Relaxed structures: Ba2RuFeO6

In Ba2RuFeO6, one Fe atom in 4 was replaced by Mn, Os or Ir. All runs used one cell of 40 atoms, in which the atoms and the lattice relaxed.

Mn substituting for Fe in Ba2RuFeO6 (Fm-3m), 1 in 4, spin-polarized, not the ground state, relaxed in PBEsol:
{"group": "Pm-3m", "cell": {"a": 7.917}, "sites": [["Ba", "8g", 0.2499, 0.2499, 0.2499], ["Fe", "3c", 0, 0.5, 0.5], ["Mn", "1a", 0, 0, 0], ["O", "6e", 0, 0, 0.2459], ["O", "6f", 0.2516, 0.5, 0.5], ["O", "12h", 0, 0.2476, 0.5], ["Ru", "1b", 0.5, 0.5, 0.5], ["Ru", "3d", 0, 0, 0.5]]}

Os substituting for Fe in Ba2RuFeO6 (Fm-3m), 1 in 4, spin-polarized, not the ground state, relaxed in PBEsol:
{"group": "Pm-3m", "cell": {"a": 7.943}, "sites": [["Ba", "8g", 0.2549, 0.2549, 0.2549], ["Fe", "3c", 0, 0.5, 0.5], ["O", "6e", 0, 0, 0.2471], ["O", "6f", 0.2512, 0.5, 0.5], ["O", "12h", 0, 0.2483, 0.5], ["Os", "1a", 0, 0, 0], ["Ru", "1b", 0.5, 0.5, 0.5], ["Ru", "3d", 0, 0, 0.5]]}

Ir substituting for Fe in Ba2RuFeO6 (Fm-3m), 1 in 4, spin-polarized, not the ground state, relaxed in PBEsol:
{"group": "Pm-3m", "cell": {"a": 7.949}, "sites": [["Ba", "8g", 0.2534, 0.2534, 0.2534], ["Fe", "3c", 0, 0.5, 0.5], ["Ir", "1a", 0, 0, 0], ["O", "6e", 0, 0, 0.2511], ["O", "6f", 0.2517, 0.5, 0.5], ["O", "12h", 0, 0.2483, 0.5], ["Ru", "1b", 0.5, 0.5, 0.5], ["Ru", "3d", 0, 0, 0.5]]}
